Relaxed structures: Ga2Al2P3As

In Ga2Al2P3As, one As atom in 4 was replaced by Si or Ge. All runs used one cell of 32 atoms, in which the atoms and the lattice relaxed.

Ga2Al2P3As (Cm), relaxed in PBE:
{"group": "Cm", "cell": {"a": 13.046, "b": 3.933, "c": 6.815, "beta": 100.02}, "sites": [["Al", "2a", 0.0012, 0, 0], ["Al", "2a", 0.4943, 0, 0.4985], ["As", "2a", 0.1865, 0.5, 0.562], ["Ga", "2a", 0.2513, 0.5, 0.2432], ["Ga", "2a", 0.253, 0, 0.7584], ["P", "2a", 0.1874, 0, 0.0627], ["P", "2a", 0.4373, 0.5, 0.3098], ["P", "2a", 0.4392, 0, 0.8156]]}

Si substituting for As in Ga2Al2P3As (Cm), 1 in 4, relaxed in PBE:
32
Lattice="-5.3719 -1.9506 -6.7276 -6.5459 5.8603 -0.0181 7.7278 1.9649 -6.7068" pbc="T T T"
Ga -1.186 3.913 -11.815
P 1.17 0.009 -11.357
Al 1.695 1.973 -10.095
Al -4.855 3.909 -10.101
As -2.414 -0.022 -9.666
As 4.133 1.993 -9.661
As -2.416 3.918 -9.677
Ga -8.3 3.841 -8.362
Ga -1.762 1.956 -8.334
Ga -1.766 5.886 -8.334
P 0.598 1.96 -7.966
P -5.942 3.916 -7.97
P 0.585 5.872 -7.97
Al -5.348 1.958 -6.728
Al -11.897 3.903 -6.746
Al 1.199 3.92 -6.725
Al -5.35 5.87 -6.724
P -2.99 1.971 -6.308
P -9.538 3.908 -6.325
P 3.559 3.906 -6.306
P -2.991 5.863 -6.308
Ga -2.366 0.017 -5.095
Ga 4.191 1.958 -5.075
Ga -2.374 3.921 -5.027
P -6.575 1.955 -4.663
P -0.003 3.911 -4.656
P -0.029 0.005 -4.645
Al 0.517 1.957 -3.374
Al -6.015 3.91 -3.386
Si -3.618 3.906 -2.979
Ga -2.93 2.034 -1.634
P -0.57 1.949 -1.241

Si substituting for As in Ga2Al2P3As (Cm), 1 in 4, relaxed in r2SCAN:
32
Lattice="-5.3249 -1.9344 -6.6743 -6.4904 5.8137 -0.0172 7.6633 1.9495 -6.6563" pbc="T T T"
Ga -1.176 3.883 -11.72
P 1.158 0.01 -11.269
Al 1.687 1.958 -10.016
Al -4.807 3.878 -10.022
As -2.387 -0.02 -9.59
As 4.105 1.975 -9.586
As -2.388 3.887 -9.6
Ga -1.748 1.942 -8.273
Ga -8.231 3.819 -8.295
Ga -1.753 5.839 -8.275
P 0.589 1.944 -7.907
P -5.895 3.886 -7.91
P 0.575 5.825 -7.911
Al -5.304 1.943 -6.675
Al -11.796 3.873 -6.691
Al 1.189 3.888 -6.674
Al -5.305 5.824 -6.672
P -2.959 1.955 -6.261
P -9.451 3.877 -6.271
P 3.535 3.874 -6.255
P -2.959 5.818 -6.261
Ga -2.347 0.019 -5.051
Ga 4.155 1.942 -5.033
Ga -2.353 3.891 -4.991
P -0.032 0.006 -4.609
P -6.522 1.939 -4.626
P -0.004 3.88 -4.62
Al -5.962 3.879 -3.358
Al 0.517 1.942 -3.348
Si -3.578 3.875 -2.954
Ga -2.908 2.013 -1.62
P -0.57 1.933 -1.234

Ge substituting for As in Ga2Al2P3As (Cm), 1 in 4, relaxed in PBE:
32
Lattice="-5.3858 -1.9495 -6.7484 -6.5575 5.8547 -0.0218 7.7367 1.962 -6.718" pbc="T T T"
Ga -1.201 3.903 -11.842
P 1.166 0.009 -11.385
Al 1.69 1.971 -10.117
Al -4.867 3.904 -10.131
As -2.426 -0.034 -9.695
As 4.132 2 -9.685
As -2.428 3.914 -9.702
Ga -1.771 1.948 -8.361
Ga -8.306 3.853 -8.357
Ga -1.78 5.883 -8.358
P 0.591 1.955 -7.987
P -5.948 3.914 -7.992
P 0.572 5.866 -7.987
Al -11.919 3.896 -6.768
Al -5.358 1.957 -6.744
Al 1.199 3.913 -6.745
Al -5.36 5.866 -6.741
P -2.999 1.968 -6.336
P -9.561 3.903 -6.335
P 3.557 3.897 -6.311
P -2.999 5.863 -6.33
Ga -2.378 0.024 -5.11
Ga 4.199 1.951 -5.081
Ga -2.36 3.916 -5.071
P -0.041 0.008 -4.662
P -6.597 1.948 -4.684
P 0.004 3.906 -4.67
Al 0.516 1.952 -3.383
Al -6.066 3.906 -3.404
Ge -3.646 3.902 -3.004
Ga -2.92 2.015 -1.61
P -0.561 1.948 -1.241

Ge substituting for As in Ga2Al2P3As (Cm), 1 in 4, relaxed in r2SCAN:
32
Lattice="-5.3384 -1.933 -6.6867 -6.5018 5.8089 -0.0211 7.6733 1.9486 -6.6611" pbc="T T T"
Ga -1.187 3.876 -11.734
P 1.155 0.011 -11.284
Al 1.684 1.959 -10.028
Al -4.818 3.876 -10.04
As -2.398 -0.028 -9.607
As 4.104 1.983 -9.6
As -2.399 3.885 -9.615
Ga -1.755 1.938 -8.289
Ga -8.236 3.831 -8.288
Ga -1.764 5.838 -8.289
P 0.583 1.941 -7.919
P -5.902 3.884 -7.923
P 0.564 5.821 -7.92
Al -5.314 1.943 -6.683
Al -11.819 3.867 -6.706
Al 1.19 3.884 -6.687
Al -5.315 5.821 -6.682
P -2.968 1.953 -6.278
P -9.474 3.873 -6.278
P 3.535 3.869 -6.257
P -2.967 5.819 -6.275
Ga -2.356 0.024 -5.061
Ga 4.164 1.938 -5.034
Ga -2.341 3.889 -5.023
P -0.042 0.009 -4.62
P -6.544 1.934 -4.639
P 0.001 3.876 -4.629
Al 0.517 1.937 -3.353
Al -6.004 3.876 -3.371
Ge -3.605 3.87 -2.973
Ga -2.899 1.997 -1.601
P -0.563 1.932 -1.233
